Relaxed structures: Ti8Ta

Films of Ti8Ta were cut with (100) or (110) faces. Each has the bulk's composition, and bare surfaces. Indices refer to the conventional cell of the ordered crystal (I4/mmm). On the cubic axes of the simpler crystal in which Ti and Ta aren't told apart, (100) is of the type {110} and (110) is of the type {100}. The in-plane lattice was held at the bulk's, and all atoms relaxed.

Ti8Ta (I4/mmm), relaxed in r2SCAN+D3(BJ):
{"group": "I4/mmm", "cell": {"a": 8.696, "c": 4.061}, "sites": [["Ta", "2a", 0, 0, 0], ["Ti", "8h", 0.1676, 0.1676, 0.5], ["Ti", "8i", 0, 0.3344, 0]]}

The (100) surface of Ti8Ta (I4/mmm), 8.7 Å film, relaxed in r2SCAN:
18
Lattice="8.7599 0 0 0 4.0912 0 0 0 20.2246" pbc="T T F"
Ti 0 0 6.559
Ti 2.934 0 6.584
Ti 5.826 0 6.584
Ti 1.452 2.046 7.914
Ta 4.38 2.046 7.939
Ti 7.308 2.046 7.914
Ti 0 0 9.322
Ti 2.921 0 9.384
Ti 5.839 0 9.384
Ti 1.459 2.046 10.841
Ti 7.301 2.046 10.841
Ti 4.38 2.046 10.903
Ta 0 0 12.286
Ti 2.928 0 12.311
Ti 5.832 0 12.311
Ti 1.446 2.046 13.64
Ti 7.314 2.046 13.64
Ti 4.38 2.046 13.665

The (100) surface of Ti8Ta (I4/mmm), 8.7 Å film, relaxed in PBEsol:
18
Lattice="8.651 0 0 0 4.0408 0 0 0 20.2246" pbc="T T F"
Ti 0 0 6.609
Ti 2.89 0 6.638
Ti 5.761 0 6.638
Ti 1.432 2.02 7.938
Ti 7.219 2.02 7.938
Ta 4.326 2.02 7.967
Ti 0 0 9.338
Ti 2.889 0 9.417
Ti 5.762 0 9.417
Ti 1.437 2.02 10.808
Ti 7.214 2.02 10.808
Ti 4.326 2.02 10.887
Ta 0 0 12.257
Ti 2.894 0 12.287
Ti 5.757 0 12.287
Ti 1.436 2.02 13.586
Ti 4.326 2.02 13.616
Ti 7.215 2.02 13.586

The (100) surface of Ti8Ta (I4/mmm), 8.7 Å film, relaxed in r2SCAN+D3(BJ):
18
Lattice="8.6962 0 0 0 4.0603 0 0 0 20.2246" pbc="T T F"
Ti 0 0 6.555
Ti 2.909 0 6.582
Ti 5.787 0 6.582
Ti 1.442 2.03 7.919
Ta 4.348 2.03 7.943
Ti 7.254 2.03 7.919
Ti 0 0 9.318
Ti 2.901 0 9.392
Ti 5.795 0 9.392
Ti 1.447 2.03 10.833
Ti 7.249 2.03 10.833
Ti 4.348 2.03 10.907
Ta 0 0 12.281
Ti 2.906 0 12.306
Ti 5.79 0 12.306
Ti 1.439 2.03 13.642
Ti 7.257 2.03 13.642
Ti 4.348 2.03 13.67

The (110) surface of Ti8Ta (I4/mmm), 12.2 Å film, relaxed in r2SCAN+D3(BJ):
18
Lattice="6.4756 0.0009 0 -1.2734 3.8554 0 0 0 23.2171" pbc="T T F"
Ti 0 0 6.568
Ti 3.891 1.285 6.576
Ti 1.312 2.571 6.576
Ti 1.976 0.653 8.479
Ta -0.637 1.928 8.488
Ti 3.226 3.204 8.479
Ti 0 0 10.559
Ti 3.889 1.285 10.563
Ti 1.313 2.572 10.563
Ti 1.949 0.644 12.654
Ti -0.637 1.928 12.658
Ti 3.253 3.212 12.654
Ta 0 0 14.729
Ti 3.863 1.276 14.738
Ti 1.339 2.58 14.738
Ti 1.948 0.644 16.641
Ti -0.637 1.928 16.649
Ti 3.254 3.213 16.641
